Relaxed structures: OsSi

One point defect at a time was put into OsSi: Os-on-Si antisite; Os vacancy; Si-on-Os antisite. The perfect cell has 32 atoms. Its lattice was held, and the atoms relaxed.

A neutral Os-on-Si antisite in OsSi (P213), 32-atom cell, relaxed in PBE (VASP):
{"group": "R3", "cell": {"a": 13.557, "c": 8.302}, "sites": [["Os", "3a", 0, 0, 0.6143], ["Os", "3a", 0, 0, 0.9147], ["Os", "9b", 0.0007, 0.5001, 0.8717], ["Os", "9b", 0.0027, 0.6278, 0.378], ["Os", "9b", 0.0419, 0.2067, 0.6993], ["Os", "9b", 0.1229, 0.0002, 0.3728], ["Os", "9b", 0.1625, 0.4521, 0.708], ["Si", "9b", 0.0024, 0.5003, 0.584], ["Si", "9b", 0.0243, 0.3856, 0.1316], ["Si", "9b", 0.0254, 0.8866, 0.1356], ["Si", "9b", 0.0272, 0.8088, 0.4743], ["Si", "9b", 0.1928, 0.1378, 0.8016]]}
